Relaxed structures: VN

Films of VN with (11-20) faces were cut to different thicknesses. Each has the bulk's composition, and bare surfaces. The in-plane lattice was held at the bulk's, and all atoms relaxed.

The (11-20) surface of VN (P63mc), 4.5 Å film, relaxed in PBEsol (VASP):
12
Lattice="5.4477 0 0 0 5.1401 0 0 0 15.9738" pbc="T T F"
N 3.484 0.823 6.444
N 0.76 4.317 6.444
V 5.269 0.706 6.81
V 2.545 4.434 6.81
V 2.728 1.635 7.987
N 0.861 1.819 7.987
N 3.585 3.321 7.987
V 0.004 3.505 7.987
V 5.269 0.706 9.164
V 2.545 4.434 9.164
N 3.484 0.823 9.53
N 0.76 4.317 9.53

The (11-20) surface of VN (P63mc), 5.9 Å film, relaxed in PBEsol (VASP):
16
Lattice="5.4477 0 0 0 5.1401 0 0 0 17.4606" pbc="T T F"
N 3.401 0.843 6.433
N 0.677 4.297 6.433
V 5.179 0.62 6.842
V 2.455 4.52 6.842
N 0.898 1.703 7.767
N 3.621 3.437 7.767
V 2.769 1.746 8.115
V 0.045 3.394 8.115
V 0.045 0.824 9.346
V 2.769 4.316 9.346
N 3.621 0.867 9.693
N 0.898 4.273 9.693
V 2.455 1.95 10.618
V 5.179 3.19 10.618
N 0.677 1.727 11.028
N 3.401 3.413 11.028

The (11-20) surface of VN (P63mc), 7.4 Å film, relaxed in PBEsol (VASP):
20
Lattice="5.4477 0 0 0 5.1401 0 0 0 18.9475" pbc="T T F"
N 3.451 0.822 6.424
N 0.727 4.318 6.424
V 5.236 0.687 6.799
V 2.512 4.453 6.799
N 0.791 1.787 7.936
N 3.515 3.353 7.936
V 2.65 1.642 7.982
V 5.374 3.498 7.982
V 0.036 0.791 9.474
N 3.6 0.949 9.474
N 0.876 4.191 9.474
V 2.76 4.349 9.474
V 2.65 1.642 10.965
N 0.791 1.787 11.012
N 3.515 3.353 11.012
V 5.374 3.498 10.965
V 5.236 0.687 12.148
V 2.512 4.453 12.148
N 3.451 0.822 12.523
N 0.727 4.318 12.523

The (11-20) surface of VN (P63mc), 8.9 Å film, relaxed in PBEsol (VASP):
24
Lattice="5.4477 0 0 0 5.1401 0 0 0 20.4344" pbc="T T F"
N 3.478 0.815 6.419
N 0.754 4.326 6.419
V 5.266 0.705 6.781
V 2.542 4.435 6.781
V 2.683 1.638 7.976
N 0.815 1.782 7.963
N 3.539 3.359 7.963
V 5.407 3.502 7.976
V 5.348 0.831 9.423
V 2.624 4.309 9.423
N 3.504 0.86 9.525
N 0.78 4.281 9.525
N 0.78 1.711 10.91
N 3.504 3.43 10.91
V 2.624 1.739 11.012
V 5.348 3.401 11.012
N 3.539 0.789 12.472
V 5.407 0.932 12.458
V 2.683 4.208 12.458
N 0.815 4.352 12.472
V 2.542 1.865 13.654
V 5.266 3.275 13.654
N 0.754 1.755 14.015
N 3.478 3.385 14.015
